Computed properties of RbKSb2O6 (P4/mmm)

RbKSb2O6 was built from RbKNb2O6 (Amm2; itself made from KNbO3 by substitution) by replacing Nb by Sb.

We optimised the atoms and lattice with plane-wave PBEsol in VASP, keeping the symmetry. For comparison we relaxed it with the machine-learned potential MACE-MPA-0.

Computing times, on virtual CPUs of a shared server
Method | k-points | One run
PBEsol (VASP) | 8×6×6 | 2.7 min on 1 CPU
MACE-MPA-0 | n/a | under 1 s on 1 CPU
One run is the wall time to compute the 10-atom cell from scratch, at fixed geometry with those k-points, plus any analysis of its bands, orbitals and charges, which differs between methods.

The density of states is a broadened average over interpolated bands, and can be 20% or more from the value at the Fermi level itself. The orbitals' densities at the program's own Fermi level add up to more than the PBEsol density of states. Two such values in three are over 10% too low, and some by half.

{"space_group": "P4/mmm (No. 123)", "abc_angstrom": [5.675, 5.675, 4.011], "angles": [90, 90, 90], "sites": [["O", "2e", 0, 0.5, 0.5], ["O", "4j", 0.2464, 0.2464, 0], ["K", "1b", 0, 0, 0.5], ["Rb", "1d", 0.5, 0.5, 0.5], ["Sb", "2f", 0, 0.5, 0]]}

At 0 K, MACE-MPA-0 finds no imaginary vibration in a supercell of 80 atoms.

Method | Formation energy (eV/atom) | Volume per atom (Å³) | Bulk modulus (GPa) | Density of states at E_F (states/eV per atom)
PBEsol | −1.571 | 12.92 | n/a | 0.13
MACE-MPA-0 | −1.606 | 13.36 | 126 | n/a

It has no band gap in PBEsol, and the states at the Fermi level are mainly O p.